Relaxed structures: Bi4SSeTe4

In Bi4SSeTe4 at 4 GPa, every Bi atom was replaced by In or Sb. Each began in the structure of Bi4SSeTe4, and the atoms and the lattice relaxed at 4 GPa within its symmetry.

Bi4SSeTe4 (C2/m), at 4 GPa, relaxed in PBE+D3(BJ) (GPAW):
{"group": "C2/m", "cell": {"a": 19.175, "b": 4.174, "c": 7.226, "beta": 97.23}, "sites": [["Bi", "4i", 0.0907, 0.5, 0.1917], ["Bi", "4i", 0.0924, 0, 0.7026], ["S", "2a", 0, 0, 0], ["Se", "2d", 0, 0.5, 0.5], ["Te", "4i", 0.184, 0, 0.3945], ["Te", "4i", 0.1875, 0.5, 0.8957]]}

In4SSeTe4 (C2/m), at 4 GPa, relaxed in PBE+D3(BJ) (GPAW):
{"group": "C2/m", "cell": {"a": 18.032, "b": 4.065, "c": 7.026, "beta": 97.42}, "sites": [["In", "4i", 0.0922, 0.5, 0.1927], ["In", "4i", 0.0933, 0, 0.7026], ["S", "2a", 0, 0, 0], ["Se", "2d", 0, 0.5, 0.5], ["Te", "4i", 0.181, 0, 0.3934], ["Te", "4i", 0.1823, 0.5, 0.8936]]}

Sb4SSeTe4 (C2/m), at 4 GPa, relaxed in PBE+D3(BJ) (GPAW):
{"group": "C2/m", "cell": {"a": 18.865, "b": 4.072, "c": 7.046, "beta": 97.18}, "sites": [["S", "2a", 0, 0, 0], ["Sb", "4i", 0.0884, 0.5, 0.1907], ["Sb", "4i", 0.0904, 0, 0.7021], ["Se", "2d", 0, 0.5, 0.5], ["Te", "4i", 0.1815, 0, 0.3934], ["Te", "4i", 0.1853, 0.5, 0.8951]]}
